Orthorhombic Hf2Au2Al3Ga from first principles

This crystal was modelled from TiAuAl2 (P4/mmm) by replacing 25% of the Al by Ga in an ordered pattern, then replacing Ti by Hf.

Structure relaxed by r2SCAN in the program VASP. Relaxed separately: the machine-learned potential PET-MAD-S 1.6.

Computing times, on virtual CPUs of a shared Intel Xeon server
Method | k-points | One run
r2SCAN (VASP) | 9×9×9 | not given
r2SCAN (GPAW) | 9×9×9 | 3 min on 8 CPUs
OFR2 (VASP) | 9×9×9 | not given
PET-MAD-S 1.6 | n/a | under 1 s on 1 CPU
One run is the wall time to compute the 8-atom cell from scratch, at fixed geometry with those k-points, plus any analysis of its bands, orbitals and charges, which differs between methods.

The density of states is a broadened average over interpolated bands, and can be 20% or more from the value at the Fermi level itself.

The crystal is orthorhombic (Fmmm). Its primitive cell in extended XYZ format, in Å:
8
Lattice="4.1884 0 3.9707 0 4.0895 3.9707 -4.1884 0 3.9707" pbc="T T T"
Ga 0 2.045 1.985
Al 0 2.045 5.956
Al 2.094 0 1.985
Al -2.094 0 1.985
Hf 0 0 0
Hf 0 0 3.971
Au -2.094 2.045 3.971
Au 2.094 2.045 3.971

Formation energy (eV/atom): r2SCAN gives −0.513, PET-MAD-S 1.6 gives −0.503
Volume per atom (Å³): r2SCAN gives 17.00, PET-MAD-S 1.6 gives 16.86
Bulk modulus (GPa): PET-MAD-S 1.6 gives 114
Density of states at E_F (states/eV per atom): r2SCAN gives 0.36

It has no band gap in r2SCAN, and the states at the Fermi level are mainly Hf d and Au d.

At 0 K, PET-MAD-S 1.6 finds no imaginary vibration in a supercell of 64 atoms.